Computed properties of NbWMo2Se8 (P-6m2)

NbWMo2Se8 was derived from WMoTe4 (P-6m2; itself made from WTe2 by substitution) by replacing 50% of the W by Nb in an ordered pattern, then replacing Te by Se.

How was it computed?
rVV10: plane-wave DFT, gave the structure

Computing times, on virtual CPUs of a shared Intel Xeon (Granite Rapids) server
Method | k-points | One run
rVV10 | 11×11×1 | 3 min on 1 CPU
r2SCAN | 11×11×1 | 1.7 min on 1 CPU
One run is the wall time to compute the 12-atom cell from scratch, at fixed geometry with those k-points, plus any analysis of its bands, orbitals and charges, which differs between methods.

The density of states is a broadened average over interpolated bands, and can be 20% or more from the value at the Fermi level itself. The geometry comes from the rVV10 functional, which tends to make lattice constants too large, by up to about 3%.

What does the calculation predict?
Method | Formation energy (eV/atom) | Volume per atom (Å³) | Density of states within 0.4 eV of E_F (states/eV per atom)
rVV10 | −0.603 | 21.72 | 0.23

It has no band gap in rVV10, and the states at the Fermi level are mainly Nb d and Se p.

Where are the atoms?
The crystal is hexagonal (P-6m2). Its primitive cell in POSCAR format:
NbWMo2Se8
1.0
3.3923 0 0
-1.6961 2.9378 0
0 0 26.151
Mo Se Nb W
2 8 1 1
Direct
0.3333 0.6667 0.2502
0.3333 0.6667 0.7498
0 0 0.3142
0 0 0.8138
0.3333 0.6667 0.4357
0.3333 0.6667 0.9337
0.3333 0.6667 0.0663
0.3333 0.6667 0.5643
0 0 0.1862
0 0 0.6858
0 0 0
0 0 0.5